Relaxed structures: AgGaO2

In AgGaO2, one Ga atom in 7 was replaced by B or W. All runs used one cell of 28 atoms, in which the atoms and the lattice relaxed.

AgGaO2 (R-3m), relaxed in GAM (VASP):
{"group": "R-3m", "cell": {"a": 3.086, "c": 19.044}, "sites": [["Ag", "3a", 0, 0, 0], ["Ga", "3b", 0, 0, 0.5], ["O", "6c", 0, 0, 0.1137]]}

B substituting for Ga in AgGaO2 (R-3m), 1 in 7, relaxed in r2SCAN (VASP) (doubtful: the result may have an error that comes from the set-up or the analysis):
28
Lattice="-4.4234 0.8806 6.2069 1.4832 -4.39 6.2113 2.9598 3.5159 6.2157" pbc="T T T"
O 0.141 0.086 2.018
O -0.242 -1.676 4.073
O 1.568 0.883 4.101
O -1.467 1.091 4.176
Ag -0.035 -1.668 6.186
Ag -1.437 0.967 6.212
Ag 1.502 1.032 6.249
O 0 -1.767 8.268
O -1.376 0.871 8.31
O 1.487 0.989 8.473
Ga -2.991 0.038 9.229
Ga -1.41 2.634 9.21
Ga -1.438 -2.727 9.304
Ga 1.471 -2.729 9.307
Ga -0.056 -0.147 9.296
Ga 3.015 -0.133 9.265
B 1.482 1.779 9.661
O 1.493 -0.851 10.287
O -1.567 -0.844 10.299
O 0.243 1.818 10.29
Ag -2.921 -3.458 12.403
Ag -1.507 -0.822 12.387
Ag 1.462 -0.808 12.385
Ag 0.025 1.836 12.44
O 1.357 -0.779 14.429
O -1.499 -0.887 14.48
O -0.044 1.778 14.563
O 0.011 -0.033 16.539

B substituting for Ga in AgGaO2 (R-3m), 1 in 7, relaxed in PBEsol (VASP) (doubtful: the result may have an error that comes from the set-up or the analysis):
28
Lattice="-4.4184 0.8765 6.167 1.4799 -4.3776 6.1714 2.9542 3.5032 6.1735" pbc="T T T"
O 0.121 0.072 2.007
O -0.238 -1.67 4.056
O 1.564 0.88 4.083
O -1.465 1.068 4.15
Ag -0.042 -1.664 6.145
Ag -1.434 0.965 6.17
Ag 1.502 1.028 6.207
O 0.001 -1.763 8.206
O -1.381 0.865 8.245
O 1.482 0.998 8.4
Ga -1.411 2.623 9.148
Ga -1.437 -2.723 9.244
Ga 1.466 -2.724 9.247
Ga -0.055 -0.143 9.235
Ga 3.007 -0.13 9.206
Ga -2.99 0.034 9.168
B 1.478 1.795 9.59
O -1.565 -0.846 10.238
O 1.488 -0.849 10.228
O 0.238 1.813 10.233
Ag -2.916 -3.452 12.327
Ag -1.511 -0.822 12.305
Ag 1.454 -0.807 12.307
Ag 0.024 1.826 12.356
O 1.369 -0.794 14.336
O -1.501 -0.888 14.377
O -0.045 1.765 14.456
O 0.008 -0.035 16.44

B substituting for Ga in AgGaO2 (R-3m), 1 in 7, relaxed in GAM (VASP) (doubtful: the result may have an error that comes from the set-up or the analysis):
28
Lattice="-4.5687 0.9213 6.3443 1.5276 -4.5525 6.3401 3.0546 3.6615 6.3539" pbc="T T T"
O 0.195 0.117 2.081
O -0.289 -1.767 4.151
O 1.627 0.935 4.176
Ag -0.055 -1.721 6.315
Ag -1.48 1.021 6.34
Ag 1.556 1.102 6.387
O -0.018 -1.822 8.452
O -1.403 0.925 8.508
O 1.53 1.008 8.687
Ga -3.075 0.059 9.417
Ga -1.458 2.748 9.398
Ga -1.492 -2.833 9.5
Ga 1.517 -2.823 9.501
Ga -0.063 -0.163 9.488
Ga 3.113 -0.144 9.469
B 1.524 1.786 9.893
O 1.536 -0.876 10.491
O -1.623 -0.844 10.497
O 0.278 1.873 10.507
O 0.014 -3.363 10.586
Ag -3.018 -3.573 12.674
Ag -1.571 -0.83 12.651
Ag 1.502 -0.828 12.655
Ag 0.022 1.927 12.717
O -1.556 -0.895 14.812
O 1.355 -0.771 14.756
O -0.07 1.873 14.906
O 0.01 -0.006 16.884

W substituting for Ga in AgGaO2 (R-3m), 1 in 7, spin-polarized, relaxed in r2SCAN (VASP):
{"group": "R-3", "cell": {"a": 7.988, "c": 18.899}, "sites": [["Ag", "3b", 0, 0, 0.5], ["Ag", "18f", 0.0467, 0.8078, 0.1673], ["Ga", "18f", 0.0424, 0.8102, 0.6665], ["O", "6c", 0, 0, 0.3875], ["O", "18f", 0.0444, 0.8074, 0.2806], ["O", "18f", 0.0493, 0.8052, 0.0537], ["W", "3a", 0, 0, 0]]}

W substituting for Ga in AgGaO2 (R-3m), 1 in 7, spin-polarized, relaxed in PBEsol (VASP) (doubtful):
{"group": "R-3", "cell": {"a": 7.926, "c": 19.107}, "sites": [["Ag", "3b", 0, 0, 0.5], ["Ag", "18f", 0.0444, 0.8078, 0.1685], ["Ga", "18f", 0.0425, 0.8103, 0.6656], ["O", "6c", 0, 0, 0.3893], ["O", "18f", 0.042, 0.8058, 0.2822], ["O", "18f", 0.0477, 0.8127, 0.0547], ["W", "3a", 0, 0, 0]]}

W substituting for Ga in AgGaO2 (R-3m), 1 in 7, spin-polarized, relaxed in GAM (VASP) (doubtful):
{"group": "R-3", "cell": {"a": 8.129, "c": 20.429}, "sites": [["Ag", "3a", 0, 0, 0], ["Ag", "18f", 0.0434, 0.2337, 0.6704], ["Ga", "18f", 0.0412, 0.2302, 0.1636], ["O", "6c", 0, 0, 0.1113], ["O", "18f", 0.0388, 0.234, 0.7873], ["O", "18f", 0.0487, 0.2239, 0.5511], ["W", "3b", 0, 0, 0.5]]}
